Relaxed structures: Hf2V3Fe

In Hf2V3Fe, one Hf atom in 8 was replaced by Sc, Zr or Ta. All runs used one cell of 24 atoms, in which the atoms and the lattice relaxed.

Hf2V3Fe (R-3m), relaxed in SOGGA (VASP):
{"group": "R-3m", "cell": {"a": 5.095, "c": 11.984}, "sites": [["Fe", "3a", 0, 0, 0], ["Hf", "6c", 0, 0, 0.3741], ["V", "9d", 0, 0.5, 0.5]]}

Sc substituting for Hf in Hf2V3Fe (R-3m), 1 in 8, relaxed in r2SCAN (VASP):
{"group": "R3m", "cell": {"a": 10.361, "c": 11.937}, "sites": [["Fe", "3a", 0, 0, 0.9992], ["Fe", "9b", 0.0013, 0.5007, 0.0003], ["Hf", "3a", 0, 0, 0.3738], ["Hf", "9b", 0.0001, 0.5, 0.3738], ["Hf", "9b", 0.1667, 0.3333, 0.9591], ["Sc", "3a", 0, 0, 0.6258], ["V", "9b", 0.083, 0.1659, 0.1664], ["V", "9b", 0.1678, 0.0839, 0.834], ["V", "18c", 0.0828, 0.4152, 0.1667]]}

Sc substituting for Hf in Hf2V3Fe (R-3m), 1 in 8, relaxed in PBEsol (GPAW):
{"group": "R3m", "cell": {"a": 10.242, "c": 12.005}, "sites": [["Fe", "3a", 0, 0, 0.9996], ["Fe", "9b", 0.0009, 0.5005, 0.0002], ["Hf", "3a", 0, 0, 0.374], ["Hf", "9b", 0, 0.5, 0.6258], ["Hf", "9b", 0.0004, 0.5002, 0.3739], ["Sc", "3a", 0, 0, 0.6258], ["V", "9b", 0.083, 0.1661, 0.1663], ["V", "9b", 0.1676, 0.0838, 0.8337], ["V", "18c", 0.0831, 0.4157, 0.1668]]}

Sc substituting for Hf in Hf2V3Fe (R-3m), 1 in 8, relaxed in SOGGA (VASP):
{"group": "R3m", "cell": {"a": 10.206, "c": 11.938}, "sites": [["Fe", "3a", 0, 0, 0.9996], ["Fe", "9b", 0.0011, 0.5005, 0.0002], ["Hf", "3a", 0, 0, 0.3739], ["Hf", "9b", 0, 0.5, 0.6258], ["Hf", "9b", 0.0003, 0.5002, 0.3739], ["Sc", "3a", 0, 0, 0.6258], ["V", "9b", 0.083, 0.1661, 0.1663], ["V", "9b", 0.1676, 0.0838, 0.8338], ["V", "18c", 0.0831, 0.4157, 0.1668]]}

Zr substituting for Hf in Hf2V3Fe (R-3m), 1 in 8, relaxed in r2SCAN (VASP):
{"group": "R3m", "cell": {"a": 10.342, "c": 12.0}, "sites": [["Fe", "3a", 0, 0, 0.0002], ["Fe", "9b", 0.0013, 0.5006, 0], ["Hf", "3a", 0, 0, 0.3742], ["Hf", "9b", 0.1667, 0.3334, 0.9592], ["Hf", "9b", 0.1671, 0.3342, 0.7076], ["V", "9b", 0.0833, 0.1666, 0.1667], ["V", "9b", 0.1669, 0.0834, 0.8339], ["V", "18c", 0.0823, 0.4155, 0.1662], ["Zr", "3a", 0, 0, 0.6263]]}

Zr substituting for Hf in Hf2V3Fe (R-3m), 1 in 8, relaxed in PBEsol (GPAW):
{"group": "R3m", "cell": {"a": 10.237, "c": 12.044}, "sites": [["Fe", "3a", 0, 0, 0.0001], ["Fe", "9b", 0.001, 0.5005, 0], ["Hf", "3a", 0, 0, 0.3742], ["Hf", "9b", 0.1667, 0.3334, 0.9593], ["Hf", "9b", 0.1669, 0.3338, 0.7075], ["V", "9b", 0.0833, 0.1665, 0.1667], ["V", "9b", 0.1668, 0.0834, 0.8337], ["V", "18c", 0.0825, 0.4158, 0.1664], ["Zr", "3a", 0, 0, 0.6262]]}

Zr substituting for Hf in Hf2V3Fe (R-3m), 1 in 8, relaxed in SOGGA (VASP):
{"group": "R3m", "cell": {"a": 10.202, "c": 11.981}, "sites": [["Fe", "3a", 0, 0, 0.0001], ["Fe", "9b", 0.0011, 0.5006, 0], ["Hf", "3a", 0, 0, 0.3741], ["Hf", "9b", 0.1667, 0.3334, 0.9593], ["Hf", "9b", 0.1669, 0.3339, 0.7075], ["V", "9b", 0.0833, 0.1666, 0.1667], ["V", "9b", 0.1668, 0.0834, 0.8338], ["V", "18c", 0.0825, 0.4157, 0.1663], ["Zr", "3a", 0, 0, 0.6262]]}

Ta substituting for Hf in Hf2V3Fe (R-3m), 1 in 8, relaxed in r2SCAN (VASP):
{"group": "R3m", "cell": {"a": 10.276, "c": 12.014}, "sites": [["Fe", "3a", 0, 0, 0], ["Fe", "9b", 0.1671, 0.3342, 0.3335], ["Hf", "3a", 0, 0, 0.3755], ["Hf", "9b", 0.0015, 0.5007, 0.3738], ["Hf", "9b", 0.1667, 0.3334, 0.9592], ["Ta", "3a", 0, 0, 0.6257], ["V", "9b", 0.0837, 0.1673, 0.1668], ["V", "9b", 0.1658, 0.0829, 0.8316], ["V", "18c", 0.0006, 0.2486, 0.5007]]}

Ta substituting for Hf in Hf2V3Fe (R-3m), 1 in 8, relaxed in PBEsol (GPAW):
{"group": "R3m", "cell": {"a": 10.182, "c": 12.049}, "sites": [["Fe", "3a", 0, 0, 0.9998], ["Fe", "9b", 0.1671, 0.3343, 0.3336], ["Hf", "3a", 0, 0, 0.3754], ["Hf", "9b", 0.0017, 0.5008, 0.3737], ["Hf", "9b", 0.1667, 0.3333, 0.9592], ["Ta", "3a", 0, 0, 0.6258], ["V", "9b", 0.0836, 0.1673, 0.1669], ["V", "9b", 0.1658, 0.0829, 0.8316], ["V", "18c", 0.0005, 0.2485, 0.5007]]}

Ta substituting for Hf in Hf2V3Fe (R-3m), 1 in 8, relaxed in SOGGA (VASP):
{"group": "R3m", "cell": {"a": 10.145, "c": 11.989}, "sites": [["Fe", "3a", 0, 0, 0.9999], ["Fe", "9b", 0.1672, 0.3344, 0.3335], ["Hf", "3a", 0, 0, 0.3753], ["Hf", "9b", 0.0016, 0.5008, 0.3737], ["Hf", "9b", 0.1667, 0.3334, 0.9592], ["Ta", "3a", 0, 0, 0.6258], ["V", "9b", 0.0837, 0.1673, 0.1668], ["V", "9b", 0.1658, 0.0829, 0.8317], ["V", "18c", 0.0006, 0.2485, 0.5007]]}
